Relaxed structures: Ba2LaTaO6

In Ba2LaTaO6, every Ba atom was replaced by Mg or Ca. Each began in the structure of Ba2LaTaO6, and the atoms and the lattice relaxed within its symmetry.

Mg2LaTaO6 (C2/m), unstable to distortion according to a learned potential, relaxed in r2SCAN (our DFT code):
{"group": "C2/m", "cell": {"a": 10.912, "b": 5.345, "c": 5.204, "beta": 117.67}, "sites": [["La", "2a", 0, 0, 0], ["Mg", "4i", 0.2344, 0.5, 0.3347], ["O", "4i", 0.1322, 0.5, 0.9157], ["O", "8j", 0.1151, 0.2472, 0.4257], ["Ta", "2d", 0, 0.5, 0.5]]}

Mg2LaTaO6 (C2/m), unstable to distortion according to a learned potential, relaxed in LDA (VASP):
{"group": "C2/m", "cell": {"a": 10.791, "b": 5.272, "c": 5.153, "beta": 117.25}, "sites": [["La", "2a", 0, 0, 0], ["Mg", "4i", 0.2349, 0.5, 0.3347], ["O", "4i", 0.1321, 0.5, 0.9166], ["O", "8j", 0.1153, 0.2454, 0.4234], ["Ta", "2d", 0, 0.5, 0.5]]}

Ca2LaTaO6 (C2/m), relaxed in LDA (VASP):
{"group": "C2/m", "cell": {"a": 9.795, "b": 5.807, "c": 5.728, "beta": 122.72}, "sites": [["Ca", "4i", 0.2465, 0, 0.7083], ["La", "2a", 0, 0, 0], ["O", "4i", 0.2169, 0.5, 0.8604], ["O", "8j", 0.0822, 0.263, 0.3576], ["Ta", "2d", 0, 0.5, 0.5]]}
